Tetragonal ScInO3 from first principles

ScInO3 was derived from ScAlO3 (I4/mcm; itself made from LaAlO3 by substitution) by replacing Al by In.

Method
PBEsol: plane-wave DFT (VASP), gave the structure
SevenNet-l3i5: machine-learned potential, relaxed for itself
r2SCAN: meta-GGA DFT (VASP), at the PBEsol geometry

Computing times, on virtual CPUs of a shared server
Method | k-points | One run
PBEsol (VASP) | 7×7×7 | 3.4 min on 2 CPUs
r2SCAN (VASP) | 7×7×7 | 11 min on 2 CPUs
SevenNet-l3i5 | n/a | 2.3 s on 1 CPU
One run is the wall time to compute the 10-atom cell from scratch, at fixed geometry with those k-points, plus any analysis of its bands, orbitals and charges, which differs between methods.

A machine-learned potential finds that this structure, once disturbed, distorts and gains at least 566 meV per atom. In PBEsol, the conduction edge lies off the points of symmetry and was only roughly located, which at times puts the electron mass 10% or more off.

Structure
{"space_group": "I4/mcm (No. 140)", "abc_angstrom": [5.696, 5.696, 7.762], "angles": [90, 90, 90], "sites": [["O", "8h", 0.1479, 0.3521, 0], ["O", "4a", 0, 0, 0.25], ["In", "4c", 0, 0, 0], ["Sc", "4b", 0, 0.5, 0.25]]}

Sc has 4 O at 2.28 Å; In has 6 O at 1.94 to 2.18 Å.

Properties
Property | Method and value
Band gap (eV) | PBEsol gives 1.39, r2SCAN gives 1.70
Formation energy (eV/atom) | PBEsol gives −2.045, SevenNet-l3i5 gives −1.960
Volume per atom (Å³) | PBEsol gives 12.59, SevenNet-l3i5 gives 12.99
Harmonic-mean electron mass (m_e) | PBEsol gives 1.595
Harmonic-mean hole mass (m_e) | PBEsol gives 0.76

In PBEsol the gap is nearly direct; the valence edge is mainly O p; the conduction edge is mainly Sc d.

Stability
At 0 K, SevenNet-l3i5 finds it unstable, with imaginary vibration at the zone centre (down to 339i cm⁻¹).